Relaxed structures: PdNi7

The amount of Cu in PdNi7 was varied, by putting it in place of one Ni atom (site 3 of 4) in cells of 32 and 8 atoms. In each cell the atoms and the lattice relaxed.

Cu substituting for Ni (site 3 of 4) in PdNi7 (R-3m), 3.57% Cu, spin-polarized, relaxed in PBEsol:
{"group": "R3m", "cell": {"a": 5.03, "c": 48.484}, "sites": [["Cu", "3a", 0, 0, 0.2478], ["Ni", "3a", 0, 0, 0.126], ["Ni", "3a", 0, 0, 0.3784], ["Ni", "3a", 0, 0, 0.4997], ["Ni", "3a", 0, 0, 0.6215], ["Ni", "3a", 0, 0, 0.7521], ["Ni", "3a", 0, 0, 0.8741], ["Ni", "9b", 0, 0.5, 0.2479], ["Ni", "9b", 0, 0.5, 0.126], ["Ni", "9b", 0.0002, 0.5001, 0.3785], ["Ni", "9b", 0.0002, 0.5001, 0.4999], ["Ni", "9b", 0.002, 0.501, 0.6218], ["Ni", "9b", 0.1667, 0.3334, 0.0854], ["Ni", "9b", 0.1679, 0.3358, 0.207], ["Pd", "3a", 0, 0, 0.0004], ["Pd", "9b", 0.1667, 0.3334, 0.3333]]}

Cu substituting for Ni (site 3 of 4) in PdNi7 (R-3m), 14.3% Cu, spin-polarized, relaxed in PBEsol:
8
Lattice="-2.5184 0 0 1.2592 -2.181 0 1.2592 0.727 16.2199" pbc="T T T"
Pd 0 0 0.025
Ni -1.259 -0.727 2.207
Ni 0 -1.454 4.157
Ni 0 0 6.121
Ni -1.259 -0.727 8.085
Ni 0 -1.454 10.042
Cu 0 0 12.063
Ni 1.259 -0.727 14.07
